Trigonal LuMoN2 from first principles

This crystal was built from ScMoN2 (R-3m) by replacing Sc by Lu.

Method
The geometry is from r2SCAN (VASP, 520 eV cutoff) under symmetry constraints. Values from PBEsol (VASP) and the machine-learned potential PET-OMAD-S follow a separate relaxation.

Computing times, on virtual CPUs of a shared Intel Xeon server
Method | k-points | One run
r2SCAN (VASP) | 15×15×15 | not given
r2SCAN (GPAW) | 15×15×15 | 15 min on 8 CPUs
PBEsol (VASP) | 15×15×15 | not given
r2SCAN+rVV10 (VASP) | 15×15×15 | not given
SCAN+rVV10 (VASP) | 15×15×15 | not given
PET-OMAD-S | n/a | under 1 s on 1 CPU
One run is the wall time to compute the 4-atom cell from scratch, at fixed geometry with those k-points, plus any analysis of its bands, orbitals and charges, which differs between methods.

A machine-learned potential finds that this structure, once disturbed, distorts and gains at least 46 meV per atom. The Fermi velocity is from interpolated bands, which at times puts it 10 to 20% too low. The density of states is a broadened average over interpolated bands, and can be 20% or more from the value at the Fermi level itself.

Structure
Trigonal, R-3m (No. 166, hexagonal axes), with a = 3.175 Å, c = 15.651 Å
N 6c (0, 0, 0.2452)
Lu 3a (0, 0, 0)
Mo 3b (0, 0, 1/2)

Properties
Formation energy (eV/atom): r2SCAN gives −1.189, PBEsol gives −1.191, PET-OMAD-S gives −1.102
Volume per atom (Å³): r2SCAN gives 11.39, PBEsol gives 11.10, PET-OMAD-S gives 10.91
Bulk modulus (GPa): PET-OMAD-S gives 235
Density of states at E_F (states/eV per atom): r2SCAN gives 0.38, PBEsol gives 0.38
Mean Fermi velocity (10⁵ m/s): r2SCAN gives 4.6, PBEsol gives 4.6

It has no band gap in r2SCAN, and the states at the Fermi level are mainly Mo d.

Stability
At 0 K, PET-OMAD-S finds it unstable, with imaginary vibration in a supercell of 32 atoms (down to 314i cm⁻¹).